Computed properties of Al4Te3S3 (Cm)

Al4Te3S3 was modelled from Al2S3 (I41md) by replacing 50% of the S by Te in an ordered pattern.

Method
HSE06: hybrid DFT (VASP), gave the structure
G0W0@r2SCAN: many-body GW (VASP), at the HSE06 geometry
r2SCAN: meta-GGA DFT (VASP), relaxed for itself

Computing times, on virtual CPUs of a shared Intel Xeon server
Method | k-points | One run
HSE06 (VASP) | 3×3×3 | 7 min on 6 CPUs
r2SCAN (VASP) | 5×5×5 | 4 min on 2 CPUs
r2SCAN+D4 (VASP) | 5×5×5 | 5.2 min on 1 CPU
OFR2 (VASP) | 5×5×5 | 8.3 min on 1 CPU
PBE0 (VASP) | 3×3×3 | 3.9 min on 8 CPUs
G0W0@r2SCAN (VASP) | 3×3×3 | 16 min on 16 CPUs
evGW0@r2SCAN (VASP) | 2×2×2 | 12 min on 16 CPUs
One run is the wall time to compute the 10-atom cell from scratch, at fixed geometry with those k-points, plus any analysis of its bands, orbitals and charges, which differs between methods. Semilocal runs correct the energies, forces and stresses of HSE06 (VASP) for a coarse k-mesh, and a single run's time leaves them out.

The G0W0@r2SCAN k-mesh misses a band edge, which was reached by a step of 0.18 eV along the r2SCAN bands. Spin-orbit coupling is left out of the properties listed below, though the crystal holds Te. The formation energy's elemental references include the S8 molecule.

Structure
The crystal is monoclinic (Cm). Its primitive cell in extended XYZ format, in Å:
10
Lattice="-3.6458 3.4303 5.2025 3.6458 -3.8065 5.4426 3.6458 3.8065 -5.4426" pbc="T T T"
Al 0 1.546 -0.042
Al -1.633 3.5 2.611
Al 3.646 1.865 5.24
Al 1.633 3.5 2.611
Te 3.646 3.412 1.035
Te 3.646 -0.251 3.789
Te 3.646 2.136 -2.78
S 0 1.902 2.215
S -1.957 3.413 4.873
S 1.957 3.413 4.873

Properties
Band gap (eV): HSE06 gives 3.19, G0W0@r2SCAN gives 3.76, r2SCAN gives 2.79
Formation energy (eV/atom): HSE06 gives −0.883, r2SCAN gives −0.908
Volume per atom (Å³): HSE06 gives 28.05, r2SCAN gives 28.10
Harmonic-mean electron mass (m_e): r2SCAN gives 0.479

In HSE06 the gap is indirect. The self-consistent evGW0@r2SCAN in the program VASP gives a band gap of 3.88 eV.

Stability
At 0 K, the machine-learned potential PET-OMat-S finds no imaginary vibration in a supercell of 80 atoms. Its HSE06 energy of mixing from Al2S3 and Al2Te3 in the I41md structure is −13 meV/atom.